Relaxed structures: FeAlF5

In FeAlF5, every Fe atom was replaced by Mn, Co, Cu or Sn. Each began in the structure of FeAlF5, and the atoms and the lattice relaxed within its symmetry.

FeAlF5 (Immm), spin-polarized, relaxed in HSE06:
{"group": "Immm", "cell": {"a": 3.572, "b": 6.25, "c": 7.471}, "sites": [["Al", "2c", 0, 0, 0.5], ["F", "2d", 0, 0.5, 0], ["F", "4h", 0, 0.2909, 0.5], ["F", "4i", 0, 0, 0.2601], ["Fe", "2a", 0, 0, 0]]}

FeAlF5 (Immm), spin-polarized, relaxed in r2SCAN:
{"group": "Immm", "cell": {"a": 3.563, "b": 6.185, "c": 7.448}, "sites": [["Al", "2c", 0, 0, 0.5], ["F", "2d", 0, 0.5, 0], ["F", "4h", 0, 0.2933, 0.5], ["F", "4i", 0, 0, 0.2592], ["Fe", "2a", 0, 0, 0]]}

MnAlF5 (Immm), spin-polarized, relaxed in HSE06:
{"group": "Immm", "cell": {"a": 3.599, "b": 6.306, "c": 7.593}, "sites": [["Al", "2c", 0, 0, 0.5], ["F", "2d", 0, 0.5, 0], ["F", "4h", 0, 0.2895, 0.5], ["F", "4i", 0, 0, 0.2659], ["Mn", "2a", 0, 0, 0]]}

MnAlF5 (Immm), spin-polarized, relaxed in r2SCAN:
{"group": "Immm", "cell": {"a": 3.591, "b": 6.255, "c": 7.575}, "sites": [["Al", "2c", 0, 0, 0.5], ["F", "2d", 0, 0.5, 0], ["F", "4h", 0, 0.291, 0.5], ["F", "4i", 0, 0, 0.2651], ["Mn", "2a", 0, 0, 0]]}

CoAlF5 (Immm), spin-polarized, relaxed in HSE06:
{"group": "Immm", "cell": {"a": 3.542, "b": 6.197, "c": 7.448}, "sites": [["Al", "2c", 0, 0, 0.5], ["Co", "2a", 0, 0, 0], ["F", "2d", 0, 0.5, 0], ["F", "4h", 0, 0.295, 0.5], ["F", "4i", 0, 0, 0.2603]]}

CoAlF5 (Immm), spin-polarized, relaxed in r2SCAN:
{"group": "Immm", "cell": {"a": 3.531, "b": 6.138, "c": 7.428}, "sites": [["Al", "2c", 0, 0, 0.5], ["Co", "2a", 0, 0, 0], ["F", "2d", 0, 0.5, 0], ["F", "4h", 0, 0.297, 0.5], ["F", "4i", 0, 0, 0.2594]]}

CuAlF5 (Immm), spin-polarized, unstable to distortion according to a learned potential, relaxed in HSE06:
{"group": "Immm", "cell": {"a": 3.562, "b": 6.203, "c": 7.3}, "sites": [["Al", "2c", 0, 0, 0.5], ["Cu", "2a", 0, 0, 0], ["F", "2d", 0, 0.5, 0], ["F", "4h", 0, 0.2913, 0.5], ["F", "4i", 0, 0, 0.2531]]}

CuAlF5 (Immm), spin-polarized, unstable to distortion according to a learned potential, relaxed in PBEsol:
{"group": "Immm", "cell": {"a": 3.559, "b": 6.16, "c": 7.302}, "sites": [["Al", "2c", 0, 0, 0.5], ["Cu", "2a", 0, 0, 0], ["F", "2d", 0, 0.5, 0], ["F", "4h", 0, 0.2946, 0.5], ["F", "4i", 0, 0, 0.2524]]}

SnAlF5 (Immm), unstable to distortion according to a learned potential, relaxed in HSE06:
{"group": "Immm", "cell": {"a": 3.744, "b": 6.858, "c": 8.188}, "sites": [["Al", "2c", 0, 0, 0.5], ["F", "2d", 0, 0.5, 0], ["F", "4h", 0, 0.2665, 0.5], ["F", "4i", 0, 0, 0.2839], ["Sn", "2a", 0, 0, 0]]}
